Relaxed structures: In2GaP3

In strained In2GaP3, one In atom in 8 (site 1 of 2) was replaced by Ge or Cd. All runs used one cell of 24 atoms, in which the atoms and the lattice normal to the strained plane relaxed.

Ge substituting for In (site 1 of 2) in In2GaP3 (P3m1), under +0.5% of biaxial strain in the (0001) plane ({111} on the underlying cubic axes), 1 in 8, relaxed in PBEsol (Quantum ESPRESSO):
{"group": "P3m1", "cell": {"a": 8.145, "c": 9.825}, "sites": [["Ga", "1c", "2/3", "1/3", 0.3372], ["Ga", "3d", 0.1666, 0.3332, 0.3275], ["Ge", "1a", 0, 0, 0.0048], ["In", "1b", "1/3", "2/3", 0.6532], ["In", "3d", 0.0021, 0.5011, 0.008], ["In", "3d", 0.3298, 0.1649, 0.6634], ["P", "1a", 0, 0, 0.2494], ["P", "1b", "1/3", "2/3", 0.9119], ["P", "1c", "2/3", "1/3", 0.5789], ["P", "3d", 0.1652, 0.3304, 0.5676], ["P", "3d", 0.3204, 0.1602, 0.923], ["P", "3d", 0.5006, 0.0013, 0.2653]]}

Cd substituting for In (site 1 of 2) in In2GaP3 (P3m1), under +0.5% of biaxial strain in the (0001) plane ({111} on the underlying cubic axes), 1 in 8, relaxed in PBEsol (Quantum ESPRESSO):
{"group": "P3m1", "cell": {"a": 8.145, "c": 9.934}, "sites": [["Cd", "1a", 0, 0, 0.0117], ["Ga", "1c", "2/3", "1/3", 0.3311], ["Ga", "3d", 0.1653, 0.3307, 0.3337], ["In", "1b", "1/3", "2/3", 0.6628], ["In", "3d", 0.3344, 0.1672, 0.6616], ["In", "3d", 0.5016, 0.0033, 0.0053], ["P", "1a", 0, 0, 0.2645], ["P", "1b", "1/3", "2/3", 0.9173], ["P", "1c", "2/3", "1/3", 0.5678], ["P", "3d", 0.0004, 0.5002, 0.2621], ["P", "3d", 0.1671, 0.3342, 0.571], ["P", "3d", 0.3304, 0.1652, 0.9145]]}
